Relaxed structures: CdIn2Se4

Shear strain was applied to CdIn2Se4 between [110] and [001]. The strain is the decrease of the right angle between them, in hundredths of a radian. Only the atoms relaxed in the strained cells.

CdIn2Se4 (P-42m), relaxed in LDA (GPAW):
{"group": "P-42m", "cell": {"a": 5.704, "c": 5.795}, "sites": [["Cd", "1a", 0, 0, 0], ["In", "2f", 0, 0.5, 0.5], ["Se", "4n", 0.2787, 0.2787, 0.2251]]}

CdIn2Se4 (P-42m), +2.25% shear strain between [110] and [001], relaxed in PBEsol (VASP):
{"group": "Cm", "cell": {"a": 8.178, "b": 8.177, "c": 5.922, "beta": 91.29}, "sites": [["Cd", "2a", 0.0029, 0, 0.9999], ["In", "4b", 0.251, 0.2502, 0.5], ["Se", "2a", 0.2235, 0.5, 0.7696], ["Se", "2a", 0.2775, 0, 0.7724], ["Se", "4b", 0.4971, 0.2231, 0.229]]}

CdIn2Se4 (P-42m), +2.25% shear strain between [110] and [001], relaxed in LDA (GPAW):
{"group": "Cm", "cell": {"a": 8.068, "b": 8.067, "c": 5.794, "beta": 91.29}, "sites": [["Cd", "2a", 0.0029, 0, 0.0001], ["In", "4b", 0.2511, 0.2502, 0.5], ["Se", "2a", 0.2216, 0.5, 0.7736], ["Se", "2a", 0.2791, 0, 0.7762], ["Se", "4b", 0.4971, 0.2213, 0.2251]]}

CdIn2Se4 (P-42m), +4.5% shear strain between [110] and [001], relaxed in PBEsol (VASP):
{"group": "Cm", "cell": {"a": 8.179, "b": 8.177, "c": 5.923, "beta": 92.58}, "sites": [["Cd", "2a", 0.0058, 0, 0], ["In", "4b", 0.252, 0.2504, 0.5001], ["Se", "2a", 0.2239, 0.5, 0.7682], ["Se", "2a", 0.2781, 0, 0.7737], ["Se", "4b", 0.4941, 0.2233, 0.229]]}

CdIn2Se4 (P-42m), +4.5% shear strain between [110] and [001], relaxed in LDA (GPAW):
{"group": "Cm", "cell": {"a": 8.069, "b": 8.067, "c": 5.795, "beta": 92.58}, "sites": [["Cd", "2a", 0.0058, 0, 0], ["In", "4b", 0.2522, 0.2505, 0.5001], ["Se", "2a", 0.2219, 0.5, 0.7723], ["Se", "2a", 0.2796, 0, 0.7774], ["Se", "4b", 0.4942, 0.2216, 0.2251]]}

CdIn2Se4 (P-42m), +6.75% shear strain between [110] and [001], relaxed in PBEsol (VASP):
{"group": "Cm", "cell": {"a": 8.182, "b": 8.177, "c": 5.925, "beta": 93.87}, "sites": [["Cd", "2a", 0.0089, 0, 0.0001], ["In", "4b", 0.253, 0.2507, 0.5002], ["Se", "2a", 0.2243, 0.5, 0.7669], ["Se", "2a", 0.2788, 0, 0.7748], ["Se", "4b", 0.491, 0.2237, 0.2289]]}

CdIn2Se4 (P-42m), +6.75% shear strain between [110] and [001], relaxed in LDA (GPAW):
{"group": "Cm", "cell": {"a": 8.072, "b": 8.067, "c": 5.797, "beta": 93.87}, "sites": [["Cd", "2a", 0.0088, 0, 0], ["In", "4b", 0.2532, 0.2508, 0.5002], ["Se", "2a", 0.2222, 0.5, 0.7709], ["Se", "2a", 0.2802, 0, 0.7786], ["Se", "4b", 0.4912, 0.222, 0.225]]}
